Relaxed structures: CuAuO2

Hydrostatic pressure was applied to CuAuO2. The atoms and the lattice relaxed at each pressure.

CuAuO2 (R-3m), spin-polarized, relaxed in PBE (VASP):
{"group": "R-3m", "cell": {"a": 3.048, "c": 18.254}, "sites": [["Au", "3a", 0, 0, 0], ["Cu", "3b", 0, 0, 0.5], ["O", "6c", 0, 0, 0.1108]]}

CuAuO2 (R-3m), spin-polarized, relaxed in r2SCAN (VASP):
{"group": "R-3m", "cell": {"a": 2.988, "c": 18.243}, "sites": [["Au", "3a", 0, 0, 0], ["Cu", "3b", 0, 0, 0.5], ["O", "6c", 0, 0, 0.1108]]}

CuAuO2 (R-3m), spin-polarized, relaxed in PBEsol (SIESTA) (doubtful):
{"group": "R-3m", "cell": {"a": 2.991, "c": 18.111}, "sites": [["Au", "3a", 0, 0, 0], ["Cu", "3b", 0, 0, 0.5], ["O", "6c", 0, 0, 0.1114]]}

CuAuO2 (R-3m), at 2 GPa, spin-polarized, relaxed in PBE (VASP):
{"group": "R-3m", "cell": {"a": 3.026, "c": 18.247}, "sites": [["Au", "3a", 0, 0, 0], ["Cu", "3b", 0, 0, 0.5], ["O", "6c", 0, 0, 0.1106]]}

CuAuO2 (R-3m), at 2 GPa, spin-polarized, relaxed in r2SCAN (VASP):
{"group": "R-3m", "cell": {"a": 2.972, "c": 18.221}, "sites": [["Au", "3a", 0, 0, 0], ["Cu", "3b", 0, 0, 0.5], ["O", "6c", 0, 0, 0.1107]]}

CuAuO2 (R-3m), at 2 GPa, spin-polarized, relaxed in PBEsol (SIESTA) (doubtful):
{"group": "R-3m", "cell": {"a": 2.972, "c": 18.107}, "sites": [["Au", "3a", 0, 0, 0], ["Cu", "3b", 0, 0, 0.5], ["O", "6c", 0, 0, 0.1112]]}

CuAuO2 (R-3m), at 4 GPa, spin-polarized, relaxed in PBE (VASP):
{"group": "R-3m", "cell": {"a": 3.006, "c": 18.239}, "sites": [["Au", "3a", 0, 0, 0], ["Cu", "3b", 0, 0, 0.5], ["O", "6c", 0, 0, 0.1105]]}

CuAuO2 (R-3m), at 4 GPa, spin-polarized, relaxed in r2SCAN (VASP):
{"group": "R-3m", "cell": {"a": 2.955, "c": 18.206}, "sites": [["Au", "3a", 0, 0, 0], ["Cu", "3b", 0, 0, 0.5], ["O", "6c", 0, 0, 0.1106]]}

CuAuO2 (R-3m), at 4 GPa, spin-polarized, relaxed in PBEsol (SIESTA) (doubtful):
{"group": "R-3m", "cell": {"a": 2.956, "c": 18.098}, "sites": [["Au", "3a", 0, 0, 0], ["Cu", "3b", 0, 0, 0.5], ["O", "6c", 0, 0, 0.111]]}

CuAuO2 (R-3m), at 6 GPa, spin-polarized, relaxed in PBE (VASP):
{"group": "R-3m", "cell": {"a": 2.987, "c": 18.23}, "sites": [["Au", "3a", 0, 0, 0], ["Cu", "3b", 0, 0, 0.5], ["O", "6c", 0, 0, 0.1103]]}

CuAuO2 (R-3m), at 6 GPa, spin-polarized, relaxed in r2SCAN (VASP):
{"group": "R-3m", "cell": {"a": 2.941, "c": 18.188}, "sites": [["Au", "3a", 0, 0, 0], ["Cu", "3b", 0, 0, 0.5], ["O", "6c", 0, 0, 0.1105]]}

CuAuO2 (R-3m), at 6 GPa, spin-polarized, relaxed in PBEsol (SIESTA) (doubtful):
{"group": "R-3m", "cell": {"a": 2.941, "c": 18.087}, "sites": [["Au", "3a", 0, 0, 0], ["Cu", "3b", 0, 0, 0.5], ["O", "6c", 0, 0, 0.1109]]}

CuAuO2 (R-3m), at 8 GPa, spin-polarized, relaxed in PBE (VASP) (doubtful):
{"group": "R-3m", "cell": {"a": 2.97, "c": 18.22}, "sites": [["Au", "3a", 0, 0, 0], ["Cu", "3b", 0, 0, 0.5], ["O", "6c", 0, 0, 0.1102]]}

CuAuO2 (R-3m), at 8 GPa, spin-polarized, relaxed in r2SCAN (VASP):
{"group": "R-3m", "cell": {"a": 2.927, "c": 18.17}, "sites": [["Au", "3a", 0, 0, 0], ["Cu", "3b", 0, 0, 0.5], ["O", "6c", 0, 0, 0.1104]]}

CuAuO2 (R-3m), at 8 GPa, spin-polarized, relaxed in PBEsol (SIESTA) (doubtful):
{"group": "R-3m", "cell": {"a": 2.927, "c": 18.075}, "sites": [["Au", "3a", 0, 0, 0], ["Cu", "3b", 0, 0, 0.5], ["O", "6c", 0, 0, 0.1108]]}
